Relaxed structures: Fe3PtCo2

In Fe3PtCo2, every Pt atom was replaced by Mn or Ni. Each began in the structure of Fe3PtCo2, and the atoms and the lattice relaxed within its symmetry.

Fe3MnCo2 (Cmmm), spin-polarized, relaxed in PBEsol (doubtful):
{"group": "Cmmm", "cell": {"a": 3.444, "b": 10.344, "c": 3.479}, "sites": [["Co", "4j", 0, 0.1644, 0.5], ["Fe", "2a", 0, 0, 0], ["Fe", "4i", 0, 0.3327, 0], ["Mn", "2c", 0, 0.5, 0.5]]}

Fe3NiCo2 (Cmmm), held on the lattice of Fe3PtCo2, spin-polarized, relaxed in PBEsol:
{"group": "Cmmm", "cell": {"a": 3.636, "b": 10.831, "c": 3.57}, "sites": [["Co", "4j", 0, 0.1656, 0.5], ["Fe", "2a", 0, 0, 0], ["Fe", "4i", 0, 0.3339, 0], ["Ni", "2c", 0, 0.5, 0.5]]}
